LaRhH6 (R-3m)

The starting structure is a calculated one from the Alexandria database (agm005786712).

How was it computed?
We optimised the atoms and lattice with plane-wave PBEsol in our DFT code, keeping the symmetry. For comparison we relaxed it with the hybrid HSE06 (our DFT code) and the machine-learned potential SevenNet-0.

Computing times, on virtual CPUs of a shared AMD EPYC server
Method | k-points | One run
PBEsol (our DFT code) | 7×7×7 | 9.2 s on 1 CPU
r2SCAN (VASP) | 7×7×7 | not given
HSE06 (our DFT code) | 4×4×4 | 22 s on 1 CPU
revM06 (VASP) | 4×4×4 | not given
RPA@r2SCAN (VASP) | n/a | not given
SevenNet-0 | n/a | under 1 s on 1 CPU
PBEsol+DMFT (w2dynamics) | 14×14×14 | not given
One run is the wall time to compute the 8-atom cell from scratch, at fixed geometry with those k-points, plus any analysis of its bands, orbitals and charges, which differs between methods. Semilocal runs correct the energies, forces and stresses of HSE06 (our DFT code) and revM06 (VASP) for a coarse k-mesh, and a single run's time leaves them out. The RPA's time for a cell covers about twenty starts of its program, on the primitive cell and several k-meshes, which count as one run. DMFT's k-points and times are for primitive cells, which can have fewer atoms, and one run covers its bands and all the iterations of its loop.

The HSE06 k-mesh is coarse, which can put its gap about 0.05 eV off.

What does the calculation predict?
Property | PBEsol | HSE06 | SevenNet-0
Band gap (eV) | 1.73 | 2.68 | n/a
Formation energy (eV/atom) | −0.521 | −0.582 | −0.479
Volume per atom (Å³) | 8.82 | 9.18 | 9.88
Bulk modulus (GPa) | 72 | 70 | 60
Harmonic-mean electron mass (m_e) | n/a | 0.501 | n/a
Harmonic-mean hole mass (m_e) | 0.39 | 0.37 | n/a

In PBEsol the gap is indirect; the conduction edge is mainly Rh d and La d. revM06 typically makes a semiconductor's gap 1.3 eV too wide. The hybrid revM06 in the program VASP disagrees on the band gap, giving 4.42 eV. Dynamical mean-field theory (PBEsol+DMFT in w2dynamics; U = 4.5 eV and J = 0.67 eV on Rh d; no 4f states) describes the paramagnet at 600 K. Such results depend on U and J, and a gap is typically 0.6 eV off. The paramagnet is an insulator, whose gap is set by a wide band with few states. It has a gap of about 1.2 eV and no large unscreened d moment.

What is known of its stability?
At 0 K, PBEsol finds no imaginary vibration at the zone centre, though SevenNet-0 finds it unstable, with imaginary vibration in a supercell of 64 atoms (down to 54i cm⁻¹). The RPA's numerical error is about 5 meV per atom in a crystal with a clear gap and 15 in one without, or at times three times that, so it doesn't resolve smaller differences. In RPA@r2SCAN (VASP), at the PBEsol geometry and so with some strain energy, this crystal's formation energy from the elements is −0.417 eV/atom.

Where are the atoms?
The crystal is trigonal (R-3m). Its primitive cell in extended XYZ format, in Å:
8
Lattice="2.3045 1.3305 3.8353 -2.3045 1.3305 3.8353 0 -2.661 3.8353" pbc="T T T"
H -1.207 0.697 6.633
H 1.207 -0.697 4.873
H 0 -1.394 6.633
H 0 1.394 4.873
H 1.207 0.697 6.633
H -1.207 -0.697 4.873
Rh 0 0 5.753
La 0 0 0